Relaxed structures: AgPb

Films of AgPb with (110) faces were cut to different thicknesses. Each has the bulk's composition, and bare surfaces. The in-plane lattice was held at the bulk's, and all atoms relaxed.

The (110) surface of AgPb (Pm-3m), 7.8 Å film, relaxed in PBE (VASP):
6
Lattice="3.6623 0 0 0 5.1793 0 0 0 18.1773" pbc="T T F"
Pb 1.831 2.59 6.433
Ag 0 0 6.626
Pb 1.831 0 9.089
Ag 0 2.59 9.089
Ag 0 0 11.551
Pb 1.831 2.59 11.744

The (110) surface of AgPb (Pm-3m), 10.4 Å film, relaxed in PBE (VASP):
8
Lattice="3.6623 0 0 0 5.1793 0 0 0 20.7659" pbc="T T F"
Pb 1.831 2.59 6.438
Ag 0 0 6.662
Ag 0 2.59 8.952
Pb 1.831 0 9.145
Pb 1.831 2.59 11.621
Ag 0 0 11.814
Ag 0 2.59 14.104
Pb 1.831 0 14.328

The (110) surface of AgPb (Pm-3m), 12.9 Å film, relaxed in PBE (VASP):
10
Lattice="3.6623 0 0 0 5.1793 0 0 0 23.3545" pbc="T T F"
Pb 1.831 2.59 6.407
Ag 0 0 6.709
Ag 0 2.59 8.926
Pb 1.831 0 9.174
Ag 0 0 11.677
Pb 1.831 2.59 11.677
Pb 1.831 0 14.181
Ag 0 2.59 14.428
Ag 0 0 16.646
Pb 1.831 2.59 16.948

The (110) surface of AgPb (Pm-3m), 15.5 Å film, relaxed in PBE (VASP):
12
Lattice="3.6623 0 0 0 5.1793 0 0 0 25.9431" pbc="T T F"
Pb 1.831 2.59 6.271
Ag 0 0 6.763
Ag 0 2.59 8.716
Pb 1.831 0 9.224
Pb 1.831 2.59 11.526
Ag 0 0 11.902
Ag 0 2.59 14.041
Pb 1.831 0 14.417
Pb 1.831 2.59 16.72
Ag 0 0 17.227
Ag 0 2.59 19.18
Pb 1.831 0 19.672
